Relaxed structures: VGe2

In VGe2, every Ge atom was replaced by Al, Si or As. Each began in the structure of VGe2, and the atoms and the lattice relaxed within its symmetry.

VGe2 (I4/mmm), relaxed in vdW-DF3-opt1 (Quantum ESPRESSO):
{"group": "I4/mmm", "cell": {"a": 3.249, "c": 8.2}, "sites": [["Ge", "4e", 0, 0, 0.3397], ["V", "2a", 0, 0, 0]]}

VGe2 (I4/mmm), relaxed in LDA (GPAW):
{"group": "I4/mmm", "cell": {"a": 3.213, "c": 8.109}, "sites": [["Ge", "4e", 0, 0, 0.3394], ["V", "2a", 0, 0, 0]]}

VGe2 (I4/mmm), relaxed in r2SCAN+D3(BJ) (our DFT code):
{"group": "I4/mmm", "cell": {"a": 3.238, "c": 8.131}, "sites": [["Ge", "4e", 0, 0, 0.339], ["V", "2a", 0, 0, 0]]}

VGe2 (I4/mmm), relaxed in HSE06 (our DFT code):
{"group": "I4/mmm", "cell": {"a": 3.238, "c": 8.158}, "sites": [["Ge", "4e", 0, 0, 0.3397], ["V", "2a", 0, 0, 0]]}

VAl2 (I4/mmm), spin-polarized, not the ground state, unstable to distortion according to a learned potential, relaxed in r2SCAN (our DFT code):
{"group": "I4/mmm", "cell": {"a": 3.061, "c": 9.371}, "sites": [["Al", "4e", 0, 0, 0.3404], ["V", "2a", 0, 0, 0]]}

VAl2 (I4/mmm), spin-polarized, not the ground state, unstable to distortion according to a learned potential, relaxed in LDA (GPAW) (doubtful):
{"group": "I4/mmm", "cell": {"a": 2.996, "c": 9.449}, "sites": [["Al", "4e", 0, 0, 0.3406], ["V", "2a", 0, 0, 0]]}

VAl2 (I4/mmm), spin-polarized, not the ground state, unstable to distortion according to a learned potential, relaxed in r2SCAN+D3(BJ) (our DFT code):
{"group": "I4/mmm", "cell": {"a": 3.043, "c": 9.3}, "sites": [["Al", "4e", 0, 0, 0.3399], ["V", "2a", 0, 0, 0]]}

VAl2 (I4/mmm), spin-polarized, not the ground state, unstable to distortion according to a learned potential, relaxed in HSE06 (our DFT code):
{"group": "I4/mmm", "cell": {"a": 3.078, "c": 9.343}, "sites": [["Al", "4e", 0, 0, 0.3426], ["V", "2a", 0, 0, 0]]}

VSi2 (I4/mmm), relaxed in r2SCAN+D3(BJ) (our DFT code):
{"group": "I4/mmm", "cell": {"a": 3.097, "c": 7.707}, "sites": [["Si", "4e", 0, 0, 0.3353], ["V", "2a", 0, 0, 0]]}

VSi2 (I4/mmm), relaxed in HSE06 (our DFT code):
{"group": "I4/mmm", "cell": {"a": 3.109, "c": 7.727}, "sites": [["Si", "4e", 0, 0, 0.3364], ["V", "2a", 0, 0, 0]]}

VAs2 (I4/mmm), relaxed in r2SCAN (our DFT code):
{"group": "I4/mmm", "cell": {"a": 3.299, "c": 8.398}, "sites": [["As", "4e", 0, 0, 0.3439], ["V", "2a", 0, 0, 0]]}

VAs2 (I4/mmm), relaxed in PBEsol (our DFT code):
{"group": "I4/mmm", "cell": {"a": 3.273, "c": 8.311}, "sites": [["As", "4e", 0, 0, 0.3423], ["V", "2a", 0, 0, 0]]}

VAs2 (I4/mmm), relaxed in vdW-DF3-opt1 (Quantum ESPRESSO):
{"group": "I4/mmm", "cell": {"a": 3.273, "c": 8.607}, "sites": [["As", "4e", 0, 0, 0.3475], ["V", "2a", 0, 0, 0]]}

VAs2 (I4/mmm), relaxed in LDA (GPAW):
{"group": "I4/mmm", "cell": {"a": 3.252, "c": 8.279}, "sites": [["As", "4e", 0, 0, 0.3428], ["V", "2a", 0, 0, 0]]}

VAs2 (I4/mmm), relaxed in r2SCAN+D3(BJ) (our DFT code):
{"group": "I4/mmm", "cell": {"a": 3.28, "c": 8.293}, "sites": [["As", "4e", 0, 0, 0.3424], ["V", "2a", 0, 0, 0]]}

VAs2 (I4/mmm), relaxed in HSE06 (our DFT code):
{"group": "I4/mmm", "cell": {"a": 3.286, "c": 8.238}, "sites": [["As", "4e", 0, 0, 0.3415], ["V", "2a", 0, 0, 0]]}

VSi2 (I4/mmm), held on the lattice of VGe2, relaxed in r2SCAN (our DFT code):
{"group": "I4/mmm", "cell": {"a": 3.259, "c": 8.18}, "sites": [["Si", "4e", 0, 0, 0.3379], ["V", "2a", 0, 0, 0]]}

VSi2 (I4/mmm), held on the lattice of VGe2, relaxed in PBEsol (our DFT code):
{"group": "I4/mmm", "cell": {"a": 3.238, "c": 8.169}, "sites": [["Si", "4e", 0, 0, 0.3377], ["V", "2a", 0, 0, 0]]}

VSi2 (I4/mmm), held on the lattice of VGe2, relaxed in LDA (GPAW):
{"group": "I4/mmm", "cell": {"a": 3.213, "c": 8.109}, "sites": [["Si", "4e", 0, 0, 0.338], ["V", "2a", 0, 0, 0]]}

VSi2 (I4/mmm), held on the lattice of VGe2, relaxed in r2SCAN+D3(BJ) (our DFT code):
{"group": "I4/mmm", "cell": {"a": 3.238, "c": 8.131}, "sites": [["Si", "4e", 0, 0, 0.3375], ["V", "2a", 0, 0, 0]]}

VSi2 (I4/mmm), held on the lattice of VGe2, relaxed in HSE06 (our DFT code):
{"group": "I4/mmm", "cell": {"a": 3.238, "c": 8.157}, "sites": [["Si", "4e", 0, 0, 0.339], ["V", "2a", 0, 0, 0]]}
